Relaxed structures: Sr

In pure Sr, a fraction x of the Sr atoms was replaced by Ag. Every composition used one cell of 4 atoms, and the atoms and the lattice relaxed.

Sr3Ag (Pm-3m), unstable to distortion according to a learned potential, relaxed in PBEsol (VASP):
{"group": "Pm-3m", "cell": {"a": 5.34}, "sites": [["Ag", "1a", 0, 0, 0], ["Sr", "3c", 0, 0.5, 0.5]]}

Sr3Ag (Pm-3m), unstable to distortion according to a learned potential, relaxed in PBE (GPAW):
{"group": "Pm-3m", "cell": {"a": 5.47}, "sites": [["Ag", "1a", 0, 0, 0], ["Sr", "3c", 0, 0.5, 0.5]]}

SrAg (P4/mmm), relaxed in PBEsol (VASP):
{"group": "P4/mmm", "cell": {"a": 3.862, "c": 3.811}, "sites": [["Ag", "1a", 0, 0, 0], ["Sr", "1d", 0.5, 0.5, 0.5]]}

SrAg (P4/mmm), relaxed in PBE (GPAW):
{"group": "P4/mmm", "cell": {"a": 3.953, "c": 3.906}, "sites": [["Ag", "1a", 0, 0, 0], ["Sr", "1d", 0.5, 0.5, 0.5]]}

SrAg3 (Pm-3m), unstable to distortion according to a learned potential, relaxed in PBEsol (VASP):
{"group": "Pm-3m", "cell": {"a": 4.451}, "sites": [["Ag", "3d", 0, 0, 0.5], ["Sr", "1b", 0.5, 0.5, 0.5]]}

SrAg3 (Pm-3m), unstable to distortion according to a learned potential, relaxed in PBE (GPAW):
{"group": "Pm-3m", "cell": {"a": 4.572}, "sites": [["Ag", "3d", 0, 0, 0.5], ["Sr", "1b", 0.5, 0.5, 0.5]]}
